Relaxed structures: KAg2AsO4

Films of KAg2AsO4 with (100) faces were cut to different thicknesses. Each has the bulk's composition, and bare surfaces. The in-plane lattice was held at the bulk's, and all atoms relaxed.

KAg2AsO4 (I-42m), relaxed in r2SCAN:
{"group": "I-42m", "cell": {"a": 5.936, "c": 6.943}, "sites": [["Ag", "4d", 0, 0.5, 0.25], ["As", "2a", 0, 0, 0], ["K", "2b", 0, 0, 0.5], ["O", "8i", 0.1668, 0.1668, 0.1393]]}

KAg2AsO4 (I-42m), relaxed in r2SCAN+D4:
{"group": "I-42m", "cell": {"a": 5.923, "c": 6.868}, "sites": [["Ag", "4d", 0, 0.5, 0.25], ["As", "2a", 0, 0, 0], ["K", "2b", 0, 0, 0.5], ["O", "8i", 0.1672, 0.1672, 0.1403]]}

The (100) surface of KAg2AsO4 (I-42m), 5.9 Å film, relaxed in r2SCAN:
16
Lattice="5.9356 0 0 0 6.9429 0 0 0 17.938" pbc="T T F"
O 3.906 2.387 6.575
O 2.03 4.556 6.575
K 2.968 0 7.326
As 2.968 3.471 7.469
Ag 5.861 2.106 7.552
Ag 0.075 4.837 7.552
O 1.906 2.536 8.456
O 4.03 4.407 8.456
O 4.874 0.936 9.482
O 1.062 6.007 9.482
Ag 2.893 1.366 10.386
Ag 3.043 5.577 10.386
As 0 0 10.469
K 0 3.471 10.612
O 0.938 1.084 11.363
O 4.997 5.859 11.363

The (100) surface of KAg2AsO4 (I-42m), 5.9 Å film, relaxed in PBEsol:
16
Lattice="5.8891 0 0 0 6.9311 0 0 0 17.938" pbc="T T F"
O 3.898 2.376 6.563
O 1.991 4.556 6.563
K 2.945 0 7.309
As 2.945 3.466 7.459
Ag 5.81 2.121 7.562
Ag 0.079 4.811 7.562
O 1.883 2.502 8.445
O 4.006 4.43 8.445
O 4.828 0.964 9.493
O 1.061 5.967 9.493
Ag 2.866 1.345 10.376
Ag 3.023 5.586 10.376
As 0 0 10.479
K 0 3.466 10.629
O 0.954 1.09 11.375
O 4.935 5.841 11.375

The (100) surface of KAg2AsO4 (I-42m), 5.9 Å film, relaxed in r2SCAN+D4:
16
Lattice="5.9234 0 0 0 6.8681 0 0 0 17.938" pbc="T T F"
O 3.906 2.358 6.564
O 2.017 4.51 6.564
K 2.962 0 7.336
Ag 5.854 2.068 7.541
As 2.962 3.434 7.46
Ag 0.069 4.8 7.541
O 1.907 2.493 8.448
O 4.017 4.375 8.448
O 4.868 0.941 9.49
O 1.055 5.927 9.49
Ag 2.893 1.366 10.397
Ag 3.031 5.502 10.397
As 0 0 10.478
K 0 3.434 10.602
O 0.945 1.076 11.374
O 4.979 5.792 11.374

The (100) surface of KAg2AsO4 (I-42m), 8.8 Å film, relaxed in r2SCAN:
24
Lattice="5.9356 0 0 0 6.9429 0 0 0 20.8825" pbc="T T F"
O 3.911 2.394 6.569
O 2.025 4.549 6.569
K 2.968 0 7.429
Ag 5.886 2.103 7.482
As 2.968 3.471 7.466
Ag 0.05 4.84 7.482
O 1.917 2.519 8.451
O 4.018 4.424 8.451
O 4.945 0.968 9.45
O 0.991 5.975 9.45
As 0 0 10.441
Ag 2.968 1.491 10.441
K 0 3.471 10.441
Ag 2.968 5.452 10.441
O 0.991 0.968 11.433
O 4.945 5.975 11.433
O 4.018 2.519 12.432
O 1.917 4.424 12.432
Ag 0.05 2.103 13.401
As 2.968 3.471 13.416
Ag 5.886 4.84 13.401
K 2.968 0 13.453
O 2.025 2.394 14.313
O 3.911 4.549 14.313

The (100) surface of KAg2AsO4 (I-42m), 8.8 Å film, relaxed in PBEsol:
24
Lattice="5.8891 0 0 0 6.9311 0 0 0 20.8825" pbc="T T F"
O 3.903 2.384 6.559
O 1.986 4.547 6.559
K 2.945 0 7.404
Ag 5.837 2.118 7.494
As 2.945 3.466 7.462
Ag 0.052 4.813 7.494
O 1.895 2.485 8.445
O 3.994 4.446 8.445
O 4.891 0.983 9.448
O 0.998 5.948 9.448
As 0 0 10.441
Ag 2.945 1.429 10.441
K 0 3.466 10.441
Ag 2.945 5.502 10.441
O 0.998 0.983 11.434
O 4.891 5.948 11.434
O 3.994 2.485 12.438
O 1.895 4.446 12.438
Ag 0.052 2.118 13.388
As 2.945 3.466 13.42
Ag 5.837 4.813 13.388
K 2.945 0 13.478
O 1.986 2.384 14.323
O 3.903 4.547 14.323

The (100) surface of KAg2AsO4 (I-42m), 8.8 Å film, relaxed in r2SCAN+D4:
24
Lattice="5.9234 0 0 0 6.8681 0 0 0 20.8825" pbc="T T F"
O 3.906 2.362 6.565
O 2.017 4.507 6.565
K 2.962 0 7.436
Ag 5.877 2.065 7.48
As 2.962 3.434 7.465
Ag 0.046 4.803 7.48
O 1.914 2.483 8.452
O 4.009 4.385 8.452
O 4.933 0.965 9.45
O 0.99 5.903 9.45
As 0 0 10.441
Ag 2.962 1.49 10.441
K 0 3.434 10.441
Ag 2.962 5.379 10.441
O 0.99 0.965 11.433
O 4.933 5.903 11.433
O 4.009 2.483 12.431
O 1.914 4.385 12.431
K 2.962 0 13.446
Ag 0.046 2.065 13.403
As 2.962 3.434 13.417
Ag 5.877 4.803 13.403
O 2.017 2.362 14.317
O 3.906 4.507 14.317

The (100) surface of KAg2AsO4 (I-42m), 11.8 Å film, relaxed in r2SCAN:
32
Lattice="5.9356 0 0 0 6.9429 0 0 0 23.8271" pbc="T T F"
O 3.909 2.39 6.557
O 2.027 4.553 6.557
K 2.968 0 7.398
Ag 5.875 2.104 7.494
As 2.968 3.471 7.45
Ag 0.06 4.839 7.494
O 1.913 2.525 8.437
O 4.022 4.418 8.437
O 4.935 0.95 9.445
O 1.001 5.993 9.445
As 0 0 10.443
Ag 2.946 1.501 10.389
Ag 2.99 5.441 10.389
K 0 3.471 10.499
O 0.971 0.989 11.433
O 4.964 5.954 11.433
O 3.939 2.483 12.394
O 1.997 4.46 12.394
K 2.968 0 13.328
Ag 5.913 1.97 13.438
As 2.968 3.471 13.384
Ag 0.022 4.973 13.438
O 1.967 2.522 14.382
O 3.969 4.421 14.382
O 4.881 0.947 15.391
O 1.055 5.996 15.391
Ag 2.908 1.368 16.333
Ag 3.028 5.575 16.333
As 0 0 16.377
K 0 3.471 16.429
O 0.941 1.081 17.27
O 4.995 5.862 17.27

The (100) surface of KAg2AsO4 (I-42m), 11.8 Å film, relaxed in PBEsol:
32
Lattice="5.8891 0 0 0 6.9311 0 0 0 23.8271" pbc="T T F"
O 3.902 2.382 6.554
O 1.987 4.549 6.554
K 2.945 0 7.374
Ag 5.828 2.118 7.512
As 2.945 3.466 7.455
Ag 0.061 4.813 7.512
O 1.893 2.489 8.439
O 3.997 4.442 8.439
O 4.883 0.964 9.448
O 1.007 5.967 9.448
Ag 2.919 1.438 10.389
Ag 2.97 5.493 10.389
As 0 0 10.452
K 0 3.466 10.497
O 0.977 1.004 11.443
O 4.912 5.927 11.443
O 3.922 2.461 12.384
O 1.967 4.47 12.384
K 2.945 0 13.331
Ag 5.863 2.028 13.438
As 2.945 3.466 13.376
Ag 0.026 4.903 13.438
O 1.938 2.502 14.38
O 3.951 4.429 14.38
O 4.837 0.977 15.388
O 1.052 5.954 15.388
Ag 2.884 1.348 16.315
Ag 3.005 5.584 16.315
As 0 0 16.372
K 0 3.466 16.453
O 0.957 1.084 17.273
O 4.932 5.848 17.273

The (100) surface of KAg2AsO4 (I-42m), 11.8 Å film, relaxed in r2SCAN+D4:
32
Lattice="5.9234 0 0 0 6.8681 0 0 0 23.8271" pbc="T T F"
O 3.905 2.358 6.557
O 2.019 4.51 6.557
K 2.962 0 7.411
Ag 5.868 2.066 7.494
As 2.962 3.434 7.453
Ag 0.056 4.803 7.494
O 1.91 2.488 8.441
O 4.013 4.38 8.441
O 4.926 0.95 9.451
O 0.998 5.918 9.451
As 0 0 10.449
Ag 2.94 1.499 10.395
Ag 2.983 5.369 10.395
K 0 3.434 10.497
O 0.974 0.982 11.441
O 4.949 5.886 11.441
O 3.936 2.452 12.386
O 1.987 4.416 12.386
K 2.962 0 13.33
Ag 5.902 1.935 13.432
As 2.962 3.434 13.378
Ag 0.022 4.933 13.432
O 1.964 2.484 14.376
O 3.959 4.384 14.376
O 4.872 0.946 15.386
O 1.051 5.922 15.386
Ag 2.906 1.368 16.334
Ag 3.017 5.5 16.334
As 0 0 16.374
K 0 3.434 16.416
O 0.943 1.076 17.271
O 4.98 5.793 17.271

The (100) surface of KAg2AsO4 (I-42m), 14.7 Å film, relaxed in r2SCAN:
40
Lattice="5.9356 0 0 0 6.9429 0 0 0 26.7717" pbc="T T F"
O 3.91 2.393 6.546
O 2.025 4.55 6.546
K 2.968 0 7.388
As 2.968 3.471 7.441
Ag 5.88 2.103 7.475
Ag 0.056 4.84 7.475
O 1.916 2.522 8.427
O 4.02 4.421 8.427
O 4.939 0.957 9.427
O 0.997 5.986 9.427
As 0 0 10.421
Ag 2.955 1.499 10.391
Ag 2.98 5.444 10.391
K 0 3.471 10.473
O 0.978 0.982 11.411
O 4.957 5.961 11.411
O 3.949 2.499 12.39
O 1.986 4.444 12.39
K 2.968 0 13.386
Ag 0 1.959 13.386
As 2.968 3.471 13.386
Ag 0 4.984 13.386
O 1.986 2.499 14.382
O 3.949 4.444 14.382
O 4.957 0.982 15.36
O 0.978 5.961 15.36
K 0 3.471 16.299
As 0 0 16.351
Ag 2.98 1.499 16.381
Ag 2.955 5.444 16.381
O 0.997 0.957 17.345
O 4.939 5.986 17.345
O 4.02 2.522 18.345
O 1.916 4.421 18.345
Ag 0.056 2.103 19.297
As 2.968 3.471 19.33
Ag 5.88 4.84 19.297
K 2.968 0 19.383
O 2.025 2.393 20.225
O 3.91 4.55 20.225

The (100) surface of KAg2AsO4 (I-42m), 14.7 Å film, relaxed in PBEsol:
40
Lattice="5.8891 0 0 0 6.9311 0 0 0 26.7717" pbc="T T F"
O 3.903 2.383 6.549
O 1.987 4.548 6.549
K 2.945 0 7.379
As 2.945 3.466 7.45
Ag 5.832 2.118 7.498
Ag 0.057 4.813 7.498
O 1.893 2.487 8.433
O 3.996 4.444 8.433
O 4.883 0.967 9.438
O 1.006 5.964 9.438
As 0 0 10.437
Ag 2.928 1.437 10.401
Ag 2.961 5.495 10.401
K 0 3.466 10.473
O 0.981 1.001 11.429
O 4.908 5.931 11.429
O 3.931 2.479 12.385
O 1.958 4.453 12.385
K 2.945 0 13.386
Ag 0 2.022 13.386
As 2.945 3.466 13.386
Ag 0 4.91 13.386
O 1.958 2.479 14.387
O 3.931 4.453 14.387
O 4.908 1.001 15.343
O 0.981 5.931 15.343
As 0 0 16.335
K 0 3.466 16.298
Ag 2.961 1.437 16.37
Ag 2.928 5.495 16.37
O 1.006 0.967 17.334
O 4.883 5.964 17.334
O 3.996 2.487 18.339
O 1.893 4.444 18.339
Ag 0.057 2.118 19.273
As 2.945 3.466 19.322
Ag 5.832 4.813 19.273
K 2.945 0 19.392
O 1.987 2.383 20.222
O 3.903 4.548 20.222

The (100) surface of KAg2AsO4 (I-42m), 14.7 Å film, relaxed in r2SCAN+D4:
40
Lattice="5.9234 0 0 0 6.8681 0 0 0 26.7717" pbc="T T F"
O 3.906 2.36 6.549
O 2.018 4.508 6.549
K 2.962 0 7.407
As 2.962 3.434 7.447
Ag 5.872 2.066 7.477
Ag 0.052 4.802 7.477
O 1.912 2.485 8.434
O 4.011 4.383 8.434
O 4.928 0.956 9.435
O 0.995 5.912 9.435
As 0 0 10.429
Ag 2.95 1.498 10.399
Ag 2.974 5.37 10.399
K 0 3.434 10.476
O 0.98 0.976 11.42
O 4.943 5.892 11.42
O 3.943 2.466 12.389
O 1.98 4.403 12.389
K 2.962 0 13.386
Ag 0 1.924 13.386
As 2.962 3.434 13.386
Ag 0 4.944 13.386
O 1.98 2.466 14.383
O 3.943 4.403 14.383
O 4.943 0.976 15.351
O 0.98 5.892 15.351
As 0 0 16.343
K 0 3.434 16.296
Ag 2.974 1.498 16.373
Ag 2.95 5.37 16.373
O 0.995 0.956 17.337
O 4.928 5.912 17.337
O 4.011 2.485 18.337
O 1.912 4.383 18.337
Ag 0.052 2.066 19.295
As 2.962 3.434 19.325
Ag 5.872 4.802 19.295
K 2.962 0 19.364
O 2.018 2.36 20.223
O 3.906 4.508 20.223
